Computed properties of CaPb2Te3 (C2/c)

CaPb2Te3 was derived from CaPb2Te3 (Immm) by rearranging the Ca and Pb atoms into a pattern of space group C2/c.

The geometry is from HSE06 (VASP, 450 eV cutoff) under symmetry constraints. Single-point runs followed with SG4 (VASP). Values from the machine-learned potential PET-MAD-S 1.6 and PBEsol (VASP) follow a separate relaxation.

Computing times, on virtual CPUs of a shared Intel Xeon server
Method | k-points | One run
HSE06 (VASP) | 2×2×2 | 4.3 min on 8 CPUs
PBEsol (VASP) | 4×4×4 | 3.5 min on 2 CPUs
r2SCAN (VASP) | 4×4×4 | 4 min on 4 CPUs
SG4 (VASP) | 4×4×4 | 6.1 min on 1 CPU
PET-MAD-S 1.6 | n/a | under 1 s on 1 CPU
One run is the wall time to compute the 12-atom cell from scratch, at fixed geometry with those k-points, plus any analysis of its bands, orbitals and charges, which differs between methods. Semilocal runs correct the energies, forces and stresses of HSE06 (VASP) for a coarse k-mesh, and a single run's time leaves them out.

Spin-orbit coupling is left out of the properties listed below, though the crystal holds Pb and Te. SG4 is a GGA for solids, built on the semiclassical atom's expansion to fourth order. SG4 typically makes a semiconductor's gap 1.2 eV too narrow. The HSE06 k-mesh is coarse, which can put its gap about 0.05 eV off.

The crystal is monoclinic, C2/c (No. 15), with a = 7.950 Å, b = 13.748 Å, c = 7.936 Å, β = 109.5°. Its sites are Ca 4e (0, 0.0857, 3/4); Pb 4e (0, 0.5824, 1/4), 4e (0, 0.2505, 1/4); Te 8f (0.244, 0.0813, 0.499), 4c (1/4, 1/4, 0). Ca has 6 Te at 3.21 to 3.22 Å.

Band gap (eV): HSE06 gives 1.74, PBEsol gives 1.22, SG4 gives 1.23
Formation energy (eV/atom): HSE06 gives −0.916, PET-MAD-S 1.6 gives −0.976, PBEsol gives −0.787
Volume per atom (Å³): HSE06 gives 34.07, PET-MAD-S 1.6 gives 34.21, PBEsol gives 32.92
Bulk modulus (GPa): PET-MAD-S 1.6 gives 39

In HSE06 the gap is direct in this ordered cell; the valence edge is mainly Te p and Pb s; the conduction edge is mainly Pb p and Te s.

At 0 K, PET-MAD-S 1.6 finds no imaginary vibration at the zone centre.